Relaxed structures: GeSi5

Films of GeSi5 were cut with (001) or (010) faces. Hydrogen caps every broken bond. Indices refer to the conventional cell of the ordered crystal (P21/m). On the cubic axes of the simpler crystal in which Si and Ge aren't told apart, (001) is of the type {111} and (010) is of the type {110}. The in-plane lattice was held at the bulk's, and all atoms relaxed.

The (001) surface of GeSi5 (P21/m), 9.5 Å film, hydrogen-capped, relaxed in HSE06 (our DFT code):
16
Lattice="6.7027 0 0 0 3.8755 0 0 0 23.0892" pbc="T T F"
H 1.622 0.969 6.506
H 5.068 2.907 6.531
Si 1.638 0.969 8
Si 5.052 2.907 8.025
Si 6.139 0.969 8.794
Ge 2.783 2.907 8.769
Si 6.14 0.969 11.15
Si 2.782 2.907 11.166
Si 3.904 0.969 11.923
Si 0.547 2.907 11.939
Ge 3.904 0.969 14.32
Si 0.548 2.907 14.295
Si 1.635 0.969 15.064
Si 5.048 2.907 15.09
H 1.619 0.969 16.558
H 5.064 2.907 16.583

The (001) surface of GeSi5 (P21/m), 9.5 Å film, hydrogen-capped, relaxed in PBEsol (GPAW):
16
Lattice="6.7036 0 0 0 3.8787 0 0 0 23.0892" pbc="T T F"
H 1.62 0.97 6.488
H 5.074 2.909 6.516
Si 1.636 0.97 7.998
Si 5.056 2.909 8.026
Si 6.14 0.97 8.796
Ge 2.784 2.909 8.769
Si 6.141 0.97 11.151
Si 2.783 2.909 11.167
Si 3.905 0.97 11.922
Si 0.546 2.909 11.938
Ge 3.904 0.97 14.32
Si 0.547 2.909 14.293
Si 1.631 0.97 15.063
Si 5.051 2.909 15.091
H 1.614 0.97 16.573
H 5.068 2.909 16.601

The (001) surface of GeSi5 (P21/m), 9.5 Å film, hydrogen-capped, relaxed in r2SCAN (our DFT code):
16
Lattice="6.7039 0 0 0 3.8768 0 0 0 23.0892" pbc="T T F"
H 1.628 0.969 6.509
H 5.064 2.908 6.531
Si 1.641 0.969 8.003
Si 5.05 2.908 8.026
Si 6.14 0.969 8.793
Ge 2.784 2.908 8.77
Si 6.14 0.969 11.151
Si 2.783 2.908 11.165
Si 3.904 0.969 11.924
Si 0.547 2.908 11.939
Ge 3.904 0.969 14.319
Si 0.548 2.908 14.296
Si 1.637 0.969 15.064
Si 5.047 2.908 15.086
H 1.624 0.969 16.558
H 5.06 2.908 16.58
